Relaxed structures: Hf3ZrC2N2

One point defect at a time was put into Hf3ZrC2N2: C vacancy; Hf vacancy (next to 2 C and 4 N); Hf vacancy (next to 3 C and 3 N). The perfect cell has 32 atoms. Its lattice was held, and the atoms relaxed.

Hf3ZrC2N2 (C2/m), relaxed in r2SCAN:
{"group": "C2/m", "cell": {"a": 10.794, "b": 3.255, "c": 5.638, "beta": 100.08}, "sites": [["C", "4i", 0.1274, 0, 0.3705], ["Hf", "2a", 0, 0, 0], ["Hf", "4i", 0.249, 0.5, 0.2532], ["N", "4i", 0.1243, 0.5, 0.881], ["Zr", "2d", 0, 0.5, 0.5]]}

Hf3ZrC2N2 (C2/m), relaxed in PBEsol:
{"group": "C2/m", "cell": {"a": 10.723, "b": 3.235, "c": 5.598, "beta": 100.06}, "sites": [["C", "4i", 0.1271, 0, 0.3712], ["Hf", "2a", 0, 0, 0], ["Hf", "4i", 0.2495, 0.5, 0.2521], ["N", "4i", 0.1243, 0.5, 0.8799], ["Zr", "2d", 0, 0.5, 0.5]]}

A neutral C vacancy in Hf3ZrC2N2 (C2/m), 32-atom cell, relaxed in r2SCAN:
31
Lattice="4.4129 -1.6277 5.5484 5.3968 4.883 -0.0026 -6.3807 1.6277 5.5536" pbc="T T T"
N 3.926 3.251 0.668
Hf 2.501 1.682 1.365
C 1.013 3.23 2.052
Zr -0.544 1.675 2.781
Zr 4.864 3.213 2.806
C 3.403 1.627 3.484
C 3.417 4.886 3.492
Hf 1.95 3.263 4.13
Hf 2.003 0.019 4.232
Hf -3.435 1.619 4.162
N 0.478 1.629 4.886
N 5.882 3.256 4.884
N 0.483 4.892 4.899
Hf -0.98 0.013 5.534
Hf 4.415 1.648 5.562
Hf -0.971 3.243 5.564
N 2.951 -0.004 6.201
N -2.449 1.627 6.209
N 2.936 3.269 6.213
Hf 1.534 4.821 6.937
Hf 1.447 1.625 6.954
Hf 6.847 3.256 6.957
C 0.023 0.001 7.605
C 0.022 3.28 7.608
Zr -1.473 1.623 8.323
Zr 3.929 3.263 8.331
C 2.43 1.614 9.04
C 2.407 4.89 9.049
Hf 0.984 3.238 9.68
N -0.52 1.619 10.453
Hf 3.4 4.86 11.021

A neutral C vacancy in Hf3ZrC2N2 (C2/m), 32-atom cell, relaxed in PBEsol:
31
Lattice="4.3851 -1.6174 5.5112 5.3613 4.8523 -0.0014 -6.3376 1.6174 5.514" pbc="T T T"
N 3.901 3.232 0.67
Hf 2.488 1.671 1.353
C 1.004 3.211 2.043
Zr -0.54 1.667 2.762
Zr 4.834 3.191 2.788
C 3.385 1.617 3.456
C 3.4 4.855 3.465
Hf -3.418 1.61 4.138
Hf 1.932 3.241 4.108
Hf 1.985 0.017 4.208
N 0.477 1.616 4.844
N 5.846 3.237 4.843
N 0.481 4.862 4.861
Hf -0.972 0.012 5.496
Hf 4.387 1.636 5.525
Hf -0.964 3.224 5.526
N 2.934 -0.005 6.164
N -2.436 1.616 6.173
N 2.917 3.249 6.177
Hf 1.445 1.614 6.9
Hf 6.811 3.237 6.906
Hf 1.528 4.791 6.885
C 0.02 0.001 7.557
C 0.02 3.259 7.559
Zr -1.462 1.612 8.265
Zr 3.906 3.242 8.274
C 2.42 1.603 8.975
C 2.397 4.86 8.984
Hf 0.972 3.22 9.62
N -0.514 1.608 10.375
Hf 3.38 4.83 10.949

A neutral Hf vacancy (next to 2 C and 4 N) in Hf3ZrC2N2 (C2/m), 32-atom cell, relaxed in r2SCAN:
{"group": "P-1", "cell": {"a": 7.274, "b": 7.278, "c": 8.612, "alpha": 65.02, "beta": 75.33, "gamma": 72.57}, "sites": [["C", "2i", 0.0311, 0.2228, 0.3378], ["C", "2i", 0.2181, 0.5277, 0.4086], ["C", "2i", 0.2936, 0.9687, 0.0963], ["C", "2i", 0.474, 0.2761, 0.1578], ["Hf", "1h", 0.5, 0.5, 0.5], ["Hf", "2i", 0.0595, 0.433, 0.6912], ["Hf", "2i", 0.1854, 0.3019, 0.0615], ["Hf", "2i", 0.2417, 0.7557, 0.7572], ["Hf", "2i", 0.3148, 0.1901, 0.4319], ["Hf", "2i", 0.4275, 0.0589, 0.8193], ["N", "2i", 0.0991, 0.6385, 0.0288], ["N", "2i", 0.1679, 0.0952, 0.7022], ["N", "2i", 0.339, 0.408, 0.7778], ["N", "2i", 0.408, 0.8373, 0.4742], ["Zr", "2i", 0.1252, 0.8753, 0.3706], ["Zr", "2i", 0.3686, 0.6292, 0.1225]]}

A neutral Hf vacancy (next to 2 C and 4 N) in Hf3ZrC2N2 (C2/m), 32-atom cell, relaxed in PBEsol:
{"group": "P-1", "cell": {"a": 7.226, "b": 7.231, "c": 8.555, "alpha": 65.01, "beta": 89.98, "gamma": 72.57}, "sites": [["C", "2i", 0.0312, 0.5609, 0.6615], ["C", "2i", 0.2181, 0.9364, 0.5915], ["C", "2i", 0.2921, 0.0645, 0.9041], ["C", "2i", 0.4732, 0.4342, 0.8426], ["Hf", "1f", 0.5, 0, 0.5], ["Hf", "2i", 0.0597, 0.124, 0.308], ["Hf", "2i", 0.1856, 0.3639, 0.9388], ["Hf", "2i", 0.2422, 0.5121, 0.2431], ["Hf", "2i", 0.3149, 0.6217, 0.5675], ["Hf", "2i", 0.4281, 0.8779, 0.1821], ["N", "2i", 0.0988, 0.6691, 0.9708], ["N", "2i", 0.1667, 0.7991, 0.2962], ["N", "2i", 0.3398, 0.1864, 0.2218], ["N", "2i", 0.4077, 0.3116, 0.5266], ["Zr", "2i", 0.1251, 0.2465, 0.6286], ["Zr", "2i", 0.3692, 0.7516, 0.8771]]}

A neutral Hf vacancy (next to 3 C and 3 N) in Hf3ZrC2N2 (C2/m), 32-atom cell, relaxed in r2SCAN:
31
Lattice="4.4129 -1.6277 5.5484 5.3968 4.883 -0.0026 -6.3807 1.6277 5.5536" pbc="T T T"
N 3.918 3.289 0.641
Hf 2.437 1.606 1.442
C 0.969 0.002 1.945
C 1.023 3.237 2.079
Zr -0.43 1.597 2.823
Zr 4.969 3.305 2.811
C 3.464 1.698 3.448
C 3.422 4.882 3.508
Hf -3.421 1.625 4.151
Hf 2.007 3.202 4.152
N 5.789 3.155 4.937
N 0.476 4.881 4.878
N 0.382 1.724 4.959
Hf 4.337 -1.577 5.512
Hf -0.913 -0.011 5.536
Hf 4.359 1.567 5.517
Hf -0.992 3.291 5.559
N -2.456 1.632 6.228
N 2.958 3.225 6.197
N 2.992 -0.009 6.34
Hf 1.47 1.595 6.917
Hf 6.866 3.265 6.898
Hf 1.441 4.928 6.97
C 0.039 -0.004 7.596
C 0.035 3.276 7.619
Zr -1.519 1.632 8.331
Zr 3.941 3.228 8.313
C 2.409 1.626 9.046
C 2.479 4.811 8.989
Hf 0.989 3.314 9.68
N -0.543 1.624 10.42

A neutral Hf vacancy (next to 3 C and 3 N) in Hf3ZrC2N2 (C2/m), 32-atom cell, relaxed in PBEsol:
31
Lattice="4.3851 -1.6174 5.5112 5.3613 4.8523 -0.0014 -6.3376 1.6174 5.514" pbc="T T T"
N 3.893 3.264 0.647
Hf 2.427 1.599 1.422
C 0.965 0.001 1.947
C 1.01 3.22 2.063
Zr -0.43 1.59 2.805
Zr 4.932 3.278 2.789
C 3.437 1.679 3.426
C 3.4 4.851 3.479
Hf -3.403 1.616 4.127
Hf 1.984 3.184 4.129
N 0.474 4.851 4.841
N 0.39 1.706 4.915
N 5.759 3.143 4.896
Hf 4.316 -1.571 5.478
Hf -0.909 -0.011 5.496
Hf 4.332 1.557 5.486
Hf -0.987 3.27 5.521
N -2.436 1.621 6.186
N 2.939 3.211 6.161
N 2.967 -0.009 6.289
Hf 1.466 1.587 6.867
Hf 6.827 3.247 6.85
Hf 1.441 4.89 6.914
C 0.036 -0.003 7.548
C 0.033 3.252 7.567
Zr -1.501 1.622 8.271
Zr 3.916 3.211 8.256
C 2.46 4.791 8.931
C 2.4 1.616 8.98
Hf 0.976 3.289 9.623
N -0.53 1.614 10.347
